Relaxed structures: InSc2GaN4

In InSc2GaN4, every Ga atom was replaced by B or Al. Each began in the structure of InSc2GaN4, and the atoms and the lattice relaxed within its symmetry.

InSc2GaN4 (I-4m2), unstable to distortion according to a learned potential, relaxed in rSCAN (VASP):
{"group": "I-4m2", "cell": {"a": 4.535, "c": 8.799}, "sites": [["Ga", "2c", 0, 0.5, 0.25], ["In", "2a", 0, 0, 0], ["N", "4e", 0, 0, 0.2549], ["N", "4f", 0, 0.5, 0.0088], ["Sc", "2b", 0, 0, 0.5], ["Sc", "2d", 0, 0.5, 0.75]]}

InSc2BN4 (I-4m2), unstable to distortion according to a learned potential, relaxed in rSCAN (VASP):
{"group": "I-4m2", "cell": {"a": 4.69, "c": 7.983}, "sites": [["B", "2c", 0, 0.5, 0.25], ["In", "2a", 0, 0, 0], ["N", "4e", 0, 0, 0.2528], ["N", "4f", 0, 0.5, 0.058], ["Sc", "2b", 0, 0, 0.5], ["Sc", "2d", 0, 0.5, 0.75]]}

InSc2AlN4 (I-4m2), relaxed in PBE (Quantum ESPRESSO):
{"group": "I-4m2", "cell": {"a": 4.521, "c": 8.805}, "sites": [["Al", "2c", 0, 0.5, 0.25], ["In", "2a", 0, 0, 0], ["N", "4e", 0, 0, 0.2562], ["N", "4f", 0, 0.5, 0.0152], ["Sc", "2b", 0, 0, 0.5], ["Sc", "2d", 0, 0.5, 0.75]]}

InSc2AlN4 (I-4m2), relaxed in rSCAN (VASP):
{"group": "I-4m2", "cell": {"a": 4.491, "c": 8.763}, "sites": [["Al", "2c", 0, 0.5, 0.25], ["In", "2a", 0, 0, 0], ["N", "4e", 0, 0, 0.2555], ["N", "4f", 0, 0.5, 0.0162], ["Sc", "2b", 0, 0, 0.5], ["Sc", "2d", 0, 0.5, 0.75]]}
